Relaxed structures: WTeSe

Biaxial strain was applied to a sheet of WTeSe in its plane. Positive strain is tensile. Only the atoms relaxed in the strained cells.

A sheet of WTeSe, +0.75% biaxial strain in its plane, relaxed in PBEsol (GPAW):
6
Lattice="5.8675 0 0 0 3.4016 0 0 0 16.7906" pbc="T T F"
Te 4.997 1.701 6.515
Se 2.071 0 6.784
W 4.024 0 8.39
W 1.09 1.701 8.385
Se 5.005 1.701 9.99
Te 2.064 0 10.259

A sheet of WTeSe, +1.5% biaxial strain in its plane, relaxed in PBEsol (GPAW):
6
Lattice="5.9112 0 0 0 3.4269 0 0 0 16.7906" pbc="T T F"
Te 5.035 1.713 6.525
Se 2.087 0 6.795
W 4.054 0 8.39
W 1.098 1.713 8.385
Se 5.043 1.713 9.98
Te 2.079 0 10.25

A sheet of WTeSe, +2.25% biaxial strain in its plane, relaxed in PBEsol (GPAW):
6
Lattice="5.9549 0 0 0 3.4522 0 0 0 16.7906" pbc="T T F"
Te 5.072 1.726 6.535
Se 2.102 0 6.804
W 4.084 0 8.389
W 1.106 1.726 8.386
Se 5.08 1.726 9.97
Te 2.094 0 10.24
